Relaxed structures: C

A uniaxial stress strained a sheet of pure C in its plane, at right angles to a shortest lattice vector. Positive strain is tensile. The atoms and the rest of the lattice relaxed, so that the only stress is the imposed one.

A sheet of C, -2% uniaxial strain in its plane, at right angles to a shortest lattice vector, relaxed in PBEsol (GPAW):
2
Lattice="0 2.468 0 -2.0863 -1.234 0 0 0 13" pbc="T T F"
C -0.003 0 6.5
C -0.692 1.234 6.5

A sheet of C, -1% uniaxial strain in its plane, at right angles to a shortest lattice vector, relaxed in PBEsol (GPAW):
2
Lattice="0 2.463 0 -2.1076 -1.2315 0 0 0 13" pbc="T T F"
C -0.002 0 6.5
C -0.701 1.231 6.5

A sheet of C, +1% uniaxial strain in its plane, at right angles to a shortest lattice vector, relaxed in PBEsol (GPAW):
2
Lattice="0 2.4538 0 -2.1502 -1.2269 0 0 0 13" pbc="T T F"
C -2.149 1.227 6.5
C -0.718 1.227 6.5

A sheet of C, +2% uniaxial strain in its plane, at right angles to a shortest lattice vector, relaxed in PBEsol (GPAW):
2
Lattice="0 2.4497 0 -2.1714 -1.2249 0 0 0 13" pbc="T T F"
C -2.169 1.225 6.5
C -0.726 1.225 6.5

A sheet of C, +2% uniaxial strain in its plane, at right angles to a shortest lattice vector, other dimensions held, relaxed in PBEsol (GPAW):
2
Lattice="0 2.4582 0 -2.1714 -1.2291 0 0 0 13" pbc="T T F"
C -2.169 1.229 6.5
C -0.726 1.229 6.5
